Relaxed structures: MoNiSi

In MoNiSi, every Mo atom was replaced by V, Nb or Ta. Each began in the structure of MoNiSi, and the atoms and the lattice relaxed within its symmetry.

MoNiSi (F-43m), spin-polarized, relaxed in LDA (VASP):
{"group": "F-43m", "cell": {"a": 5.503}, "sites": [["Mo", "4c", 0.25, 0.25, 0.25], ["Ni", "4a", 0, 0, 0], ["Si", "4d", 0.25, 0.25, 0.75]]}

VNiSi (F-43m), spin-polarized, relaxed in LDA (VASP):
{"group": "F-43m", "cell": {"a": 5.378}, "sites": [["Ni", "4a", 0, 0, 0], ["Si", "4d", 0.25, 0.25, 0.75], ["V", "4c", 0.25, 0.25, 0.25]]}

NbNiSi (F-43m), held on the lattice of MoNiSi, spin-polarized, relaxed in LDA (VASP):
{"group": "F-43m", "cell": {"a": 5.503}, "sites": [["Nb", "4c", 0.25, 0.25, 0.25], ["Ni", "4a", 0, 0, 0], ["Si", "4d", 0.25, 0.25, 0.75]]}
